Relaxed structures: Cu2S

In Cu2S, one S atom in 8 was replaced by Cl or As. All runs used one cell of 24 atoms, in which the atoms and the lattice relaxed.

Cu2S (I41/amd), relaxed in PBEsol (Quantum ESPRESSO):
{"group": "I4_1/amd", "origin": 2, "cell": {"a": 6.809, "c": 3.776}, "sites": [["Cu", "8c", 0, 0, 0], ["S", "4b", 0, 0.25, 0.375]]}

Cl substituting for S in Cu2S (I41/amd), 1 in 8, relaxed in PBEsol (Quantum ESPRESSO):
{"group": "I-42m", "cell": {"a": 9.633, "c": 7.609}, "sites": [["Cl", "2b", 0, 0, 0.5], ["Cu", "8i", 0.1268, 0.1268, 0.1816], ["Cu", "8i", 0.1282, 0.1282, 0.7032], ["Cu", "16j", 0.122, 0.3739, 0.5649], ["S", "2a", 0, 0, 0], ["S", "4d", 0, 0.5, 0.25], ["S", "8i", 0.2439, 0.2439, 0.3848]]}

As substituting for S in Cu2S (I41/amd), 1 in 8, relaxed in PBEsol (Quantum ESPRESSO):
{"group": "I-42m", "cell": {"a": 9.75, "c": 7.504}, "sites": [["As", "2b", 0, 0, 0.5], ["Cu", "8i", 0.1178, 0.1178, 0.2047], ["Cu", "8i", 0.1333, 0.1333, 0.6931], ["Cu", "16j", 0.1223, 0.3725, 0.0677], ["S", "2a", 0, 0, 0], ["S", "4d", 0, 0.5, 0.25], ["S", "8i", 0.2466, 0.2466, 0.3864]]}
